Trigonal Ca2YSe3 from first principles

Ca2YSe3 was derived from Ca2YS3 (P-3m1) by replacing S by Se.

Method
We optimised the atoms and lattice with plane-wave r2SCAN in our DFT code, keeping the symmetry. We then ran RPA@r2SCAN (VASP) on the result. For comparison we relaxed it with the hybrid HSE06 (our DFT code) and PBEsol (our DFT code).

Computing times, on virtual CPUs of a shared AMD EPYC server
Method | k-points | One run
r2SCAN (our DFT code) | 11×11×4 | 45 s on 1 CPU
PBEsol (our DFT code) | 11×11×4 | 30 s on 1 CPU
TM (VASP) | 11×11×4 | not given
r2SCAN+D3(BJ)-ATM (our DFT code) | 11×11×4 | 88 s on 1 CPU
HSE06 (our DFT code) | 9×9×3 | 56 s on 4 CPUs
HISS (our DFT code) | 9×9×3 | 39 s on 4 CPUs
RPA@r2SCAN (VASP) | n/a | not given
One run is the wall time to compute the 6-atom cell from scratch, at fixed geometry with those k-points, plus any analysis of its bands, orbitals and charges, which differs between methods. The RPA's time for a cell covers about twenty starts of its program, on the primitive cell and several k-meshes, which count as one run.

The RPA's numerical error is about 5 meV per atom in a crystal with a clear gap and 15 in one without, or at times three times that, so it doesn't resolve smaller differences. HSE06 tends to make a metal's bands too wide and its moments too large, so a GGA is often nearer to measurement. The density of states is a broadened average over interpolated bands, and can be 20% or more from the value at the Fermi level itself.

Properties
Property | r2SCAN | HSE06 | PBEsol | RPA@r2SCAN
Formation energy (eV/atom) | −2.216 | −2.117 | −1.983 | −2.150
Volume per atom (Å³) | 25.14 | 25.08 | 24.26 | n/a
Bulk modulus (GPa) | 61 | 61 | 62 | n/a
Density of states at E_F (states/eV per atom) | 0.24 | 0.22 | 0.23 | n/a
Shear modulus (GPa) | 41 | 40 | 40 | n/a
Debye temperature from elasticity (K) | 340 | 336 | 334 | n/a
Highest phonon at Γ (cm⁻¹) | n/a | 245 | 242 | n/a

It has no band gap in r2SCAN, and the states at the Fermi level are mainly Y d. It has none in HSE06 or HISS either.

Stability
At 0 K, PBEsol finds no imaginary vibration at the zone centre.

Structure
data_Ca2YSe3
_symmetry_space_group_name_H-M 'P-3m1'
_symmetry_Int_Tables_number 164
_cell_length_a 4.127
_cell_length_b 4.127
_cell_length_c 10.225
_cell_angle_alpha 90
_cell_angle_beta 90
_cell_angle_gamma 120
loop_
_atom_site_label
_atom_site_fract_x
_atom_site_fract_y
_atom_site_fract_z
Se1 0 0 0.5
Se2 0.6667 0.3333 0.1629
Ca1 0.3333 0.6667 0.3328
Y1 0 0 0